Tetragonal CaPt2SiGe from first principles

This crystal was modelled from CaCo2SiGe (I4mm) by replacing Co by Pt.

We optimised the atoms and lattice with plane-wave r2SCAN in our DFT code, keeping the symmetry. For comparison we relaxed it with PBEsol (our DFT code).

Computing times, on virtual CPUs of a shared AMD EPYC server
Method | k-points | One run
r2SCAN (our DFT code) | 10×10×10 | 93 s on 1 CPU
PBEsol (our DFT code) | 10×10×10 | 51 s on 1 CPU
LAK (VASP) | 10×10×10 | not given
HSE06 (our DFT code) | 8×8×8 | 51 s on 6 CPUs
HISS (our DFT code) | 8×8×8 | 52 s on 6 CPUs
One run is the wall time to compute the 5-atom cell from scratch, at fixed geometry with those k-points, plus any analysis of its bands, orbitals and charges, which differs between methods.

A machine-learned potential finds that this structure, once disturbed, distorts and gains at least 11 meV per atom. The plasma energy is the unscreened one, from the bands' slopes on the Fermi surface, which was sampled on a fine grid of its own, and not on the k-mesh. It is not the plasmon's energy, which is shifted by transitions between bands. Among metals that have been measured, Drude fits to optical data mostly come within 10% of such values for simple and noble metals. They are up to about 40% lower for transition metals and their compounds, and lower still for strongly correlated ones. The mean over directions is a root mean square. Spin-orbit coupling can matter with Pt: in tests on metals with 5d elements, it lowered the plasma energy by 5% typically and 17% at most. The product ρλ of resistivity and mean free path follows from the Fermi surface alone, which was sampled on a fine grid of its own, and not on the k-mesh. It assumes one mean free path λ for all electrons, and gives neither ρ nor λ by itself. The smaller it is, the less resistivity a thin film's or wire's surfaces add. As a guide to real films it is rough: among metals that have been measured, fits to resistivity against thickness match it for some, and are larger for most, at times tenfold. The mean over directions is a harmonic one. Spin-orbit coupling can matter with Pt: in tests on W and Pt, it raised ρλ by 10 to 25%.

Property | Method and value
Formation energy (eV/atom) | r2SCAN gives −0.874, PBEsol gives −0.848
Volume per atom (Å³) | r2SCAN gives 18.16, PBEsol gives 17.88
Drude plasma energy (mean over directions), in eV | r2SCAN gives 5.43, PBEsol gives 5.24
Resistivity times mean free path, ρλ (mean over directions), in 10⁻¹⁶ Ω m² | r2SCAN gives 11.5, PBEsol gives 11.4

It has no band gap in r2SCAN. It has none in HSE06 or HISS either.

At 0 K, PBEsol finds almost no stiffness against one strain, though PBEsol in the program VASP finds no imaginary vibration at the zone centre.

data_CaPt2SiGe
_symmetry_space_group_name_H-M 'I4mm'
_symmetry_Int_Tables_number 107
_cell_length_a 4.275
_cell_length_b 4.275
_cell_length_c 9.937
_cell_angle_alpha 90
_cell_angle_beta 90
_cell_angle_gamma 90
loop_
_atom_site_label
_atom_site_fract_x
_atom_site_fract_y
_atom_site_fract_z
Si1 0 0 0.3707
Ca1 0 0 0.0008
Pt1 0 0.5 0.2565
Ge1 0 0 0.6202